Relaxed structures: Ga2NAs

One point defect at a time was put into Ga2NAs: As-on-N antisite (site 2 of 3); Ga vacancy (site 3 of 6); As vacancy (site 3 of 3). The perfect cell has 24 atoms. Its lattice was held, and the atoms relaxed.

Ga2NAs (Pm), relaxed in r2SCAN+D3(BJ):
{"group": "Pm", "cell": {"a": 6.225, "b": 3.571, "c": 8.831, "beta": 90.2}, "sites": [["As", "1a", 0.6734, 0, 0.5968], ["As", "1b", 0.1556, 0.5, 0.5754], ["As", "1b", 0.4981, 0.5, 0.2363], ["Ga", "1a", 0.3261, 0, 0.6952], ["Ga", "1a", 0.7118, 0, 0.3213], ["Ga", "1a", 0.9995, 0, 0.0017], ["Ga", "1b", 0.1259, 0.5, 0.3022], ["Ga", "1b", 0.4972, 0.5, 0.9702], ["Ga", "1b", 0.8427, 0.5, 0.719], ["N", "1a", 0.3267, 0, 0.9159], ["N", "1a", 0.9996, 0, 0.2288], ["N", "1b", 0.8433, 0.5, 0.9372]]}

A neutral As-on-N antisite (site 2 of 3) in Ga2NAs (Pm), 24-atom cell, relaxed in r2SCAN:
24
Lattice="0 7.1699 0 -6.2599 -3.5849 -0.009 0.0129 -3.5849 8.8629" pbc="T T T"
Ga -3.016 1.991 0.178
Ga -3.016 5.179 0.178
N -1.007 1.83 0.534
N -1.007 5.34 0.534
N -4.17 3.585 0.726
As -4.21 0 0.799
Ga -0.969 1.841 2.465
Ga -0.969 5.329 2.465
Ga -4.187 3.585 2.68
Ga -4.188 0 3.151
As -1.937 0 3.528
As -2.04 3.585 3.583
As -5.325 -1.867 3.812
As -5.325 1.867 3.812
Ga -1.776 0 5.886
Ga -1.819 3.585 6.042
Ga -5.489 -5.347 6.204
Ga -5.489 -1.823 6.204
As -3.13 -1.745 6.691
As -3.13 1.745 6.691
N -0.055 0 6.815
N -0.009 3.585 6.837
Ga -0.181 0 8.765
Ga -0.011 3.585 8.821

A neutral As-on-N antisite (site 2 of 3) in Ga2NAs (Pm), 24-atom cell, relaxed in PBEsol:
24
Lattice="0 7.1549 0 -6.2278 -3.5774 -0.0106 0.015 -3.5774 8.8847" pbc="T T T"
Ga -2.999 1.989 0.174
Ga -2.999 5.165 0.174
N -0.998 1.824 0.522
N -0.998 5.331 0.522
N -4.161 3.577 0.714
As -4.186 0 0.814
Ga -0.956 1.846 2.447
Ga -0.956 5.309 2.447
Ga -4.167 3.577 2.662
Ga -4.172 0 3.174
As -1.909 0 3.531
As -2.027 3.577 3.599
As -5.303 -1.878 3.839
As -5.303 1.878 3.839
Ga -1.757 0 5.892
Ga -1.803 3.577 6.063
Ga -5.474 -5.338 6.236
Ga -5.474 -1.817 6.236
As -3.118 -1.738 6.702
As -3.118 1.738 6.702
N -0.051 0 6.839
N -0.004 3.577 6.862
Ga -0.18 0 8.785
Ga 0.002 3.577 8.851

A neutral As-on-N antisite (site 2 of 3) in Ga2NAs (Pm), 24-atom cell, relaxed in r2SCAN+D3(BJ):
24
Lattice="0 7.1418 0 -6.2255 -3.5709 -0.0109 0.0156 -3.5709 8.8311" pbc="T T T"
Ga -3 1.982 0.176
Ga -3 5.159 0.176
N -0.998 1.819 0.527
N -0.998 5.323 0.527
N -4.156 3.571 0.718
As -4.186 0 0.798
Ga -0.96 1.835 2.452
Ga -0.96 5.306 2.452
Ga -4.169 3.571 2.667
Ga -4.165 0 3.143
As -1.921 0 3.513
As -2.03 3.571 3.567
As -5.295 -1.861 3.804
As -5.295 1.861 3.804
Ga -1.764 0 5.861
Ga -1.806 3.571 6.015
Ga -5.46 -5.327 6.186
Ga -5.46 -1.815 6.186
As -3.112 -1.738 6.665
As -3.112 1.738 6.665
N -0.051 0 6.792
N -0.006 3.571 6.814
Ga -0.176 0 8.734
Ga -0.003 3.571 8.793

A neutral Ga vacancy (site 3 of 6) in Ga2NAs (Pm), 24-atom cell, relaxed in r2SCAN:
23
Lattice="0 7.1699 0 -6.2599 -3.5849 -0.009 0.0129 -3.5849 8.8629" pbc="T T T"
Ga -3.18 -1.8 0.144
Ga -3.18 1.8 0.144
N -0.992 1.79 0.547
N -0.992 5.379 0.547
N -4.166 0 0.706
N -4.253 3.585 0.734
Ga -1.067 1.722 2.451
Ga -1.067 5.448 2.451
Ga -4.124 0 2.633
Ga -4.257 3.585 2.662
As -2.052 3.585 3.606
As -5.334 -1.765 3.764
As -2.036 0 3.816
As -5.334 1.765 3.764
Ga -1.846 3.585 6.115
Ga -5.452 -5.324 6.265
Ga -5.452 -1.846 6.265
As -3.059 -1.428 6.65
As -3.059 1.428 6.65
N -6 -3.585 6.936
N -0.033 3.585 6.855
Ga -6.241 -3.585 8.817
Ga -0.014 -3.585 8.842

A neutral Ga vacancy (site 3 of 6) in Ga2NAs (Pm), 24-atom cell, relaxed in PBEsol:
23
Lattice="0 7.1549 0 -6.2278 -3.5774 -0.0106 0.015 -3.5774 8.8847" pbc="T T T"
Ga -3.156 -1.798 0.123
Ga -3.156 1.798 0.123
N -0.996 1.782 0.543
N -0.996 5.372 0.543
N -4.144 0 0.698
N -4.233 3.577 0.721
Ga -1.078 1.703 2.449
Ga -1.078 5.451 2.449
Ga -4.084 0 2.627
Ga -4.241 3.577 2.651
As -2.031 3.577 3.627
As -5.318 -1.754 3.785
As -5.318 1.754 3.785
As -2.017 0 3.885
Ga -1.841 3.577 6.149
Ga -5.419 -5.312 6.298
Ga -5.419 -1.842 6.298
As -3.018 -1.403 6.635
As -3.018 1.403 6.635
N -0.023 3.577 6.879
N -5.997 -3.577 6.957
Ga -6.207 -3.577 8.847
Ga -0.005 -3.577 8.866

A neutral Ga vacancy (site 3 of 6) in Ga2NAs (Pm), 24-atom cell, relaxed in r2SCAN+D3(BJ):
23
Lattice="0 7.1418 0 -6.2255 -3.5709 -0.0109 0.0156 -3.5709 8.8311" pbc="T T T"
Ga -3.157 -1.793 0.138
Ga -3.157 1.793 0.138
N -0.99 1.782 0.543
N -0.99 5.359 0.543
N -4.142 0 0.699
N -4.23 3.571 0.725
Ga -1.064 1.712 2.444
Ga -1.064 5.43 2.444
Ga -4.095 0 2.623
Ga -4.235 3.571 2.649
As -2.04 3.571 3.596
As -5.304 -1.756 3.752
As -2.021 0 3.82
As -5.304 1.756 3.752
Ga -1.84 3.571 6.094
Ga -5.421 -5.305 6.243
Ga -5.421 -1.837 6.243
As -3.034 -1.417 6.618
As -3.034 1.417 6.618
N -0.03 3.571 6.83
N -5.975 -3.571 6.907
Ga -6.203 -3.571 8.786
Ga -0.008 -3.571 8.81

A neutral As vacancy (site 3 of 3) in Ga2NAs (Pm), 24-atom cell, relaxed in r2SCAN:
23
Lattice="0 7.1699 0 -6.2599 -3.5849 -0.009 0.0129 -3.5849 8.8629" pbc="T T T"
Ga -6.205 0 0.111
Ga -3.136 -1.802 0.244
Ga -3.136 1.802 0.244
N -1.005 1.751 0.581
N -1.005 5.419 0.581
N -4.186 0 0.722
N -4.2 3.585 0.722
Ga -1.191 -1.486 2.533
Ga -1.191 1.486 2.533
Ga -3.941 0 2.695
Ga -4.245 3.585 2.709
As -2.028 3.585 3.472
As -5.348 -1.76 3.673
As -5.348 1.76 3.673
Ga -1.733 3.585 5.897
Ga -5.452 -5.388 6.11
Ga -5.452 -1.782 6.11
Ga -1.756 0 6.414
As -3.115 -1.842 6.703
As -3.115 1.842 6.703
N -6.232 0 6.788
N -6.181 -3.585 6.894
Ga -0.013 3.585 8.821

A neutral As vacancy (site 3 of 3) in Ga2NAs (Pm), 24-atom cell, relaxed in PBEsol:
23
Lattice="0 7.1549 0 -6.2278 -3.5774 -0.0106 0.015 -3.5774 8.8847" pbc="T T T"
Ga -6.176 0 0.117
Ga -3.116 -1.8 0.246
Ga -3.116 1.8 0.246
N -0.998 1.749 0.579
N -0.998 5.406 0.579
N -4.16 0 0.723
N -4.185 3.577 0.721
Ga -1.198 -1.465 2.531
Ga -1.198 1.465 2.531
Ga -3.889 0 2.697
Ga -4.239 3.577 2.712
As -2.013 3.577 3.469
As -5.332 -1.742 3.69
As -5.332 1.742 3.69
Ga -1.702 3.577 5.895
Ga -5.43 -5.369 6.132
Ga -5.43 -1.786 6.132
Ga -1.749 0 6.419
As -3.097 -1.852 6.719
As -3.097 1.852 6.719
N -6.187 0 6.81
N -6.144 -3.577 6.923
Ga -0.001 3.577 8.842

A neutral As vacancy (site 3 of 3) in Ga2NAs (Pm), 24-atom cell, relaxed in r2SCAN+D3(BJ):
23
Lattice="0 7.1418 0 -6.2255 -3.5709 -0.0109 0.0156 -3.5709 8.8311" pbc="T T T"
Ga -6.174 0 0.114
Ga -3.116 -1.795 0.241
Ga -3.116 1.795 0.241
N -1 1.744 0.58
N -1 5.397 0.58
N -4.16 0 0.718
N -4.181 3.571 0.714
Ga -1.195 -1.472 2.529
Ga -1.195 1.472 2.529
Ga -3.903 0 2.689
Ga -4.228 3.571 2.697
As -2.018 3.571 3.458
As -5.323 -1.749 3.662
As -5.323 1.749 3.662
Ga -1.719 3.571 5.872
Ga -5.42 -5.365 6.09
Ga -5.42 -1.777 6.09
Ga -1.739 0 6.365
As -3.093 -1.833 6.674
As -3.093 1.833 6.674
N -6.192 0 6.764
N -6.14 -3.571 6.872
Ga -0.004 3.571 8.791
